Relaxed structures: Hf2TiRh2NiAl3

One point defect at a time was put into Hf2TiRh2NiAl3: Al vacancy (4-fold site); Rh vacancy; Al-on-Rh antisite. The perfect cell has 27 atoms. Its lattice was held, and the atoms relaxed.

A neutral Al vacancy (4-fold site) in Hf2TiRh2NiAl3 (Amm2), 27-atom cell, relaxed in r2SCAN:
{"group": "Amm2", "cell": {"a": 9.538, "b": 12.402, "c": 7.203}, "sites": [["Al", "4c", 0.1603, 0, 0.0645], ["Al", "4e", 0.5, 0.1213, 0.6664], ["Al", "8f", 0.1727, 0.1214, 0.6718], ["Hf", "4d", 0, 0.2013, 0.9993], ["Hf", "8f", 0.3351, 0.1966, 0.0009], ["Ni", "2a", 0, 0, 0.8], ["Ni", "4c", 0.3406, 0, 0.8213], ["Rh", "4e", 0.5, 0.1634, 0.3054], ["Rh", "8f", 0.1692, 0.1639, 0.3029], ["Ti", "2a", 0, 0, 0.4093], ["Ti", "4c", 0.3332, 0, 0.4018]]}

A neutral Al vacancy (4-fold site) in Hf2TiRh2NiAl3 (Amm2), 27-atom cell, relaxed in PBEsol:
{"group": "Amm2", "cell": {"a": 9.493, "b": 12.342, "c": 7.173}, "sites": [["Al", "4c", 0.1606, 0, 0.0665], ["Al", "4e", 0.5, 0.1225, 0.6654], ["Al", "8f", 0.1734, 0.1218, 0.6708], ["Hf", "4d", 0, 0.201, 0.9988], ["Hf", "8f", 0.3355, 0.1954, 0.0012], ["Ni", "2a", 0, 0, 0.801], ["Ni", "4c", 0.3419, 0, 0.8227], ["Rh", "4e", 0.5, 0.1636, 0.3055], ["Rh", "8f", 0.1691, 0.1644, 0.3028], ["Ti", "2a", 0, 0, 0.4101], ["Ti", "4c", 0.3342, 0, 0.4005]]}

A neutral Rh vacancy in Hf2TiRh2NiAl3 (Amm2), 27-atom cell, relaxed in r2SCAN:
26
Lattice="0 6.2012 3.6013 0 -6.2012 3.6013 9.538 0 0" pbc="T T T"
Al 7.948 -0.036 0.35
Al 1.595 -0.002 0.508
Al 4.764 -0.002 0.508
Rh 1.522 -2.03 2.196
Rh 4.837 -2.03 2.196
Rh 7.948 -2.018 2.182
Rh 1.657 2.017 2.198
Rh 4.702 2.017 2.198
Ti 0.015 0.056 2.906
Ti 6.343 0.056 2.906
Ti 3.179 -0.04 2.955
Hf 3.179 -3.736 3.548
Hf 6.368 3.66 3.545
Hf 9.529 3.66 3.545
Hf 3.179 3.782 3.633
Hf 6.371 -3.731 3.703
Hf 9.526 -3.731 3.703
Al 1.617 -1.57 4.817
Al 4.742 -1.57 4.817
Al 7.948 -1.4 4.837
Al 1.6 1.575 4.816
Al 4.759 1.575 4.816
Al 7.948 1.468 4.929
Ni 0.142 -0.001 5.813
Ni 3.179 0.008 5.808
Ni 6.217 -0.001 5.813

A neutral Rh vacancy in Hf2TiRh2NiAl3 (Amm2), 27-atom cell, relaxed in PBEsol:
26
Lattice="0 6.1708 3.5867 0 -6.1708 3.5867 9.4931 0 0" pbc="T T T"
Al 7.911 -0.041 0.395
Al 1.585 -0.001 0.513
Al 4.744 -0.001 0.513
Rh 1.499 -2.026 2.185
Rh 4.829 -2.026 2.185
Rh 7.911 -2.02 2.172
Rh 1.659 2.01 2.188
Rh 4.669 2.01 2.188
Ti 3.164 -0.044 2.944
Ti 0.011 0.065 2.888
Ti 6.317 0.065 2.888
Hf 3.164 -3.71 3.525
Hf 6.341 3.64 3.52
Hf 9.481 3.64 3.52
Hf 3.164 3.767 3.624
Hf 6.343 -3.719 3.691
Hf 9.478 -3.719 3.691
Al 1.6 -1.557 4.794
Al 4.729 -1.557 4.794
Al 7.911 -1.406 4.791
Al 1.581 1.562 4.793
Al 4.748 1.562 4.793
Al 7.911 1.483 4.888
Ni 0.109 -0.001 5.805
Ni 3.164 0.01 5.793
Ni 6.22 -0.001 5.805

A neutral Al-on-Rh antisite in Hf2TiRh2NiAl3 (Amm2), 27-atom cell, relaxed in r2SCAN:
27
Lattice="0 6.2012 3.6013 0 -6.2012 3.6013 9.538 0 0" pbc="T T T"
Al 7.948 0.025 0.372
Al 1.609 0.025 0.491
Al 4.75 0.025 0.491
Rh 1.619 -2.01 2.202
Rh 4.74 -2.01 2.202
Rh 7.948 -2.001 2.203
Rh 1.57 2.031 2.193
Rh 4.788 2.031 2.193
Al 7.948 1.995 2.197
Ti 0.073 -0.078 2.971
Ti 6.286 -0.078 2.971
Ti 3.179 -0.012 2.973
Hf 0.037 -3.717 3.535
Hf 6.322 -3.717 3.535
Hf 3.179 -3.766 3.593
Hf 3.179 3.763 3.587
Hf 0.038 3.786 3.658
Hf 6.321 3.786 3.658
Al 1.61 -1.584 4.847
Al 4.748 -1.584 4.847
Al 7.948 1.474 4.847
Al 1.618 1.554 4.798
Al 4.741 1.554 4.798
Al 7.948 -1.495 4.884
Ni 0.088 0.002 5.797
Ni 3.179 -0.003 5.802
Ni 6.271 0.002 5.797

A neutral Al-on-Rh antisite in Hf2TiRh2NiAl3 (Amm2), 27-atom cell, relaxed in PBEsol:
27
Lattice="0 6.1708 3.5867 0 -6.1708 3.5867 9.4931 0 0" pbc="T T T"
Al 7.911 0.022 0.386
Al 1.6 0.024 0.505
Al 4.728 0.024 0.505
Rh 1.613 -2.004 2.191
Rh 4.715 -2.004 2.191
Rh 7.911 -1.994 2.192
Rh 1.565 2.025 2.183
Rh 4.764 2.025 2.183
Al 7.911 1.987 2.188
Ti 0.075 -0.077 2.962
Ti 6.253 -0.077 2.962
Ti 3.164 -0.01 2.971
Hf 0.038 -3.703 3.518
Hf 6.291 -3.703 3.518
Hf 3.164 -3.756 3.574
Hf 0.039 3.772 3.639
Hf 3.164 3.751 3.564
Hf 6.29 3.772 3.639
Al 1.602 -1.582 4.819
Al 4.727 -1.582 4.819
Al 7.911 1.475 4.824
Al 1.609 1.554 4.772
Al 4.719 1.554 4.772
Al 7.911 -1.493 4.854
Ni 0.089 0.002 5.78
Ni 3.164 -0.002 5.784
Ni 6.24 0.002 5.78
